Relaxed structures: Sb2SSeTe

In Sb2SSeTe, every Sb atom was replaced by Sc, In or Bi. Each began in the structure of Sb2SSeTe, and the atoms and the lattice relaxed within its symmetry.

Sb2SSeTe (P21/m), relaxed in r2SCAN+D3(BJ) (our DFT code):
{"group": "P2_1/m", "cell": {"a": 7.105, "b": 4.073, "c": 10.329, "beta": 104.74}, "sites": [["S", "2e", 0.025, 0.25, 0.3193], ["Sb", "2e", 0.1355, 0.75, 0.1767], ["Sb", "2e", 0.3314, 0.75, 0.8037], ["Se", "2e", 0.2412, 0.25, 0.0044], ["Te", "2e", 0.4386, 0.25, 0.6339]]}

Sb2SSeTe (P21/m), relaxed in vdW-DF2 (VASP):
{"group": "P2_1/m", "cell": {"a": 7.571, "b": 4.279, "c": 10.748, "beta": 105.35}, "sites": [["S", "2e", 0.0186, 0.25, 0.3193], ["Sb", "2e", 0.127, 0.75, 0.1742], ["Sb", "2e", 0.3259, 0.75, 0.7924], ["Se", "2e", 0.2326, 0.25, 0.0077], ["Te", "2e", 0.4349, 0.25, 0.632]]}

Sb2SSeTe (P21/m), relaxed in LDA (CP2K):
{"group": "P2_1/m", "cell": {"a": 6.991, "b": 4.047, "c": 9.973, "beta": 105.22}, "sites": [["S", "2e", 0.0367, 0.25, 0.3329], ["Sb", "2e", 0.1474, 0.75, 0.1894], ["Sb", "2e", 0.3325, 0.75, 0.81], ["Se", "2e", 0.2494, 0.25, 0.0064], ["Te", "2e", 0.4341, 0.25, 0.6252]]}

Sc2SSeTe (P21/m), relaxed in rVV10 (our DFT code):
{"group": "P2_1/m", "cell": {"a": 6.775, "b": 3.925, "c": 10.208, "beta": 106.29}, "sites": [["S", "2e", 0.0447, 0.25, 0.3004], ["Sc", "2e", 0.1508, 0.75, 0.1838], ["Sc", "2e", 0.3301, 0.75, 0.8202], ["Se", "2e", 0.2544, 0.25, 0.0039], ["Te", "2e", 0.4348, 0.25, 0.6497]]}

Sc2SSeTe (P21/m), relaxed in vdW-DF2 (VASP):
{"group": "P2_1/m", "cell": {"a": 6.918, "b": 4.008, "c": 10.614, "beta": 107.0}, "sites": [["S", "2e", 0.0481, 0.25, 0.291], ["Sc", "2e", 0.1547, 0.75, 0.1814], ["Sc", "2e", 0.3265, 0.75, 0.8222], ["Se", "2e", 0.2553, 0.25, 0.0039], ["Te", "2e", 0.4296, 0.25, 0.6579]]}

In2SSeTe (P21/m), relaxed in rVV10 (our DFT code):
{"group": "P2_1/m", "cell": {"a": 7.128, "b": 4.107, "c": 9.819, "beta": 105.72}, "sites": [["In", "2e", 0.129, 0.75, 0.2187], ["In", "2e", 0.3284, 0.75, 0.8143], ["S", "2e", 0.0283, 0.25, 0.3448], ["Se", "2e", 0.234, 0.25, 0.9923], ["Te", "2e", 0.4599, 0.25, 0.6481]]}

In2SSeTe (P21/m), relaxed in vdW-DF2 (VASP):
{"group": "P2_1/m", "cell": {"a": 7.359, "b": 4.248, "c": 10.628, "beta": 106.91}, "sites": [["In", "2e", 0.1173, 0.75, 0.2401], ["In", "2e", 0.3232, 0.75, 0.8109], ["S", "2e", 0.026, 0.25, 0.3551], ["Se", "2e", 0.2188, 0.25, 0.9655], ["Te", "2e", 0.4751, 0.25, 0.6671]]}

Bi2SSeTe (P21/m), relaxed in r2SCAN+D3(BJ) (our DFT code):
{"group": "P2_1/m", "cell": {"a": 7.227, "b": 4.18, "c": 10.483, "beta": 105.07}, "sites": [["Bi", "2e", 0.1479, 0.75, 0.1895], ["Bi", "2e", 0.3357, 0.75, 0.8109], ["S", "2e", 0.0355, 0.25, 0.325], ["Se", "2e", 0.2485, 0.25, 0.0063], ["Te", "2e", 0.4383, 0.25, 0.6338]]}

Bi2SSeTe (P21/m), relaxed in rVV10 (our DFT code):
{"group": "P2_1/m", "cell": {"a": 7.373, "b": 4.261, "c": 10.394, "beta": 105.35}, "sites": [["Bi", "2e", 0.1491, 0.75, 0.1958], ["Bi", "2e", 0.3341, 0.75, 0.8074], ["S", "2e", 0.0372, 0.25, 0.3349], ["Se", "2e", 0.2493, 0.25, 0.0079], ["Te", "2e", 0.4357, 0.25, 0.6252]]}

Bi2SSeTe (P21/m), relaxed in vdW-DF2 (VASP):
{"group": "P2_1/m", "cell": {"a": 7.564, "b": 4.373, "c": 10.892, "beta": 105.59}, "sites": [["Bi", "2e", 0.1487, 0.75, 0.1885], ["Bi", "2e", 0.3305, 0.75, 0.8068], ["S", "2e", 0.0378, 0.25, 0.3231], ["Se", "2e", 0.2484, 0.25, 0.0074], ["Te", "2e", 0.4353, 0.25, 0.6346]]}

Bi2SSeTe (P21/m), relaxed in LDA (CP2K):
{"group": "P2_1/m", "cell": {"a": 7.167, "b": 4.15, "c": 10.074, "beta": 105.39}, "sites": [["Bi", "2e", 0.1501, 0.75, 0.1956], ["Bi", "2e", 0.3349, 0.75, 0.8091], ["S", "2e", 0.0396, 0.25, 0.3387], ["Se", "2e", 0.2502, 0.25, 0.0075], ["Te", "2e", 0.4346, 0.25, 0.6225]]}

In2SSeTe (P21/m), held on the lattice of Sb2SSeTe, relaxed in r2SCAN+D3(BJ) (our DFT code):
{"group": "P2_1/m", "cell": {"a": 7.101, "b": 4.072, "c": 10.335, "beta": 104.75}, "sites": [["In", "2e", 0.1206, 0.75, 0.2105], ["In", "2e", 0.3199, 0.75, 0.8176], ["S", "2e", 0.0276, 0.25, 0.3299], ["Se", "2e", 0.2236, 0.25, 0.98], ["Te", "2e", 0.4759, 0.25, 0.6784]]}

In2SSeTe (P21/m), held on the lattice of Sb2SSeTe, relaxed in rVV10 (our DFT code):
{"group": "P2_1/m", "cell": {"a": 7.23, "b": 4.167, "c": 10.263, "beta": 105.12}, "sites": [["In", "2e", 0.1194, 0.75, 0.2237], ["In", "2e", 0.3213, 0.75, 0.813], ["S", "2e", 0.026, 0.25, 0.3449], ["Se", "2e", 0.2217, 0.25, 0.9772], ["Te", "2e", 0.4749, 0.25, 0.667]]}

In2SSeTe (P21/m), held on the lattice of Sb2SSeTe, relaxed in vdW-DF2 (VASP):
{"group": "P2_1/m", "cell": {"a": 7.574, "b": 4.278, "c": 10.743, "beta": 105.34}, "sites": [["In", "2e", 0.1172, 0.75, 0.2406], ["In", "2e", 0.3107, 0.75, 0.8066], ["S", "2e", 0.0254, 0.25, 0.3545], ["Se", "2e", 0.2059, 0.25, 0.9574], ["Te", "2e", 0.4853, 0.25, 0.6755]]}
